Relaxed structures: Mg3Zn2O5

Films of Mg3Zn2O5 with (100) faces were cut to different thicknesses. Each has the bulk's composition, and bare surfaces. Indices refer to the conventional cell of the ordered crystal (C2/m). On the cubic axes of the simpler crystal in which Mg and Zn aren't told apart, (100) is of the type {211}. The in-plane lattice was held at the bulk's, and all atoms relaxed.

Mg3Zn2O5 (C2/m), relaxed in r2SCAN:
{"group": "C2/m", "cell": {"a": 9.911, "b": 2.996, "c": 7.328, "beta": 119.55}, "sites": [["Mg", "2c", 0, 0, 0.5], ["Mg", "4i", 0.0999, 0.5, 0.9023], ["O", "2a", 0, 0, 0], ["O", "4i", 0.0965, 0.5, 0.3994], ["O", "4i", 0.1974, 0, 0.8023], ["Zn", "4i", 0.2019, 0, 0.3016]]}

The (100) surface of Mg3Zn2O5 (C2/m), 4.3 Å film, relaxed in r2SCAN:
10
Lattice="7.328 0 0 0 2.996 0 0 0 16.487" pbc="T T F"
O 0.07 1.498 6.787
Zn 3.803 1.498 6.787
O 4.791 0 7.243
Mg 1.053 0 7.298
O 2.44 1.498 8.243
Mg 6.104 1.498 8.243
O 0.088 0 9.244
Mg 3.827 0 9.189
Zn 1.076 1.498 9.7
O 4.809 1.498 9.7

The (100) surface of Mg3Zn2O5 (C2/m), 8.6 Å film, relaxed in r2SCAN:
20
Lattice="7.328 0 0 0 2.996 0 0 0 20.7999" pbc="T T F"
O 0.253 1.498 6.621
Zn 3.931 1.498 6.78
Mg 1.177 0 7.289
O 4.923 0 7.4
Mg 6.308 1.498 8.059
O 2.566 1.498 8.152
O 0.027 0 9.107
Mg 3.675 0 9.152
Zn 1.187 1.498 10.018
O 4.86 1.498 9.971
O 2.459 0 10.829
Zn 6.132 0 10.782
Mg 3.644 1.498 11.648
O 7.292 1.498 11.693
O 4.753 0 12.648
Mg 1.012 0 12.741
O 2.396 1.498 13.4
Mg 6.142 1.498 13.511
Zn 3.388 0 14.02
O 7.066 0 14.179

The (100) surface of Mg3Zn2O5 (C2/m), 12.9 Å film, relaxed in r2SCAN:
30
Lattice="7.328 0 0 0 2.996 0 0 0 25.1129" pbc="T T F"
O 0.204 1.498 6.653
Zn 3.9 1.498 6.792
Mg 1.134 0 7.294
O 4.889 0 7.394
Mg 6.262 1.498 8.094
O 2.532 1.498 8.162
O 0.012 0 9.143
Mg 3.666 0 9.162
O 4.86 1.498 9.933
Zn 1.188 1.498 9.986
O 2.466 0 10.825
Zn 6.106 0 10.796
Mg 3.68 1.498 11.706
O 0.008 1.498 11.753
Mg 1.215 0 12.556
O 4.879 0 12.556
O 2.423 1.498 13.36
Mg 6.079 1.498 13.407
Zn 3.653 0 14.317
O 7.293 0 14.287
Zn 1.242 1.498 15.127
O 4.899 1.498 15.18
O 2.419 0 15.969
Mg 6.093 0 15.951
Mg 3.497 1.498 17.019
O 7.227 1.498 16.951
O 4.87 0 17.719
Mg 1.297 0 17.819
Zn 5.859 1.498 18.321
O 2.227 1.498 18.46

The (100) surface of Mg3Zn2O5 (C2/m), 17.3 Å film, relaxed in r2SCAN:
40
Lattice="7.328 0 0 0 2.996 0 0 0 29.4259" pbc="T T F"
O 0.208 1.498 6.653
Zn 3.896 1.498 6.797
Mg 1.133 0 7.296
O 4.887 0 7.391
Mg 6.263 1.498 8.091
O 2.532 1.498 8.169
O 0.012 0 9.142
Mg 3.666 0 9.165
O 4.86 1.498 9.93
Zn 1.187 1.498 9.986
O 2.468 0 10.835
Zn 6.108 0 10.796
O 0.012 1.498 11.748
Mg 3.684 1.498 11.704
O 4.879 0 12.549
Mg 1.209 0 12.56
O 2.427 1.498 13.384
Mg 6.086 1.498 13.414
Zn 3.657 0 14.298
O 7.293 0 14.269
Zn 1.214 1.498 15.128
O 4.906 1.498 15.156
O 2.443 0 16.042
Mg 6.113 0 16.011
Mg 3.662 1.498 16.866
O 7.32 1.498 16.877
Mg 1.187 0 17.722
O 4.858 0 17.678
O 2.403 1.498 18.591
Zn 6.091 1.498 18.63
Zn 3.683 0 19.44
O 0.01 0 19.496
Mg 1.204 1.498 20.261
O 4.859 1.498 20.284
O 2.338 0 21.257
Mg 5.935 0 21.335
O 7.312 1.498 22.035
Mg 3.738 1.498 22.13
Zn 0.975 0 22.629
O 4.663 0 22.772
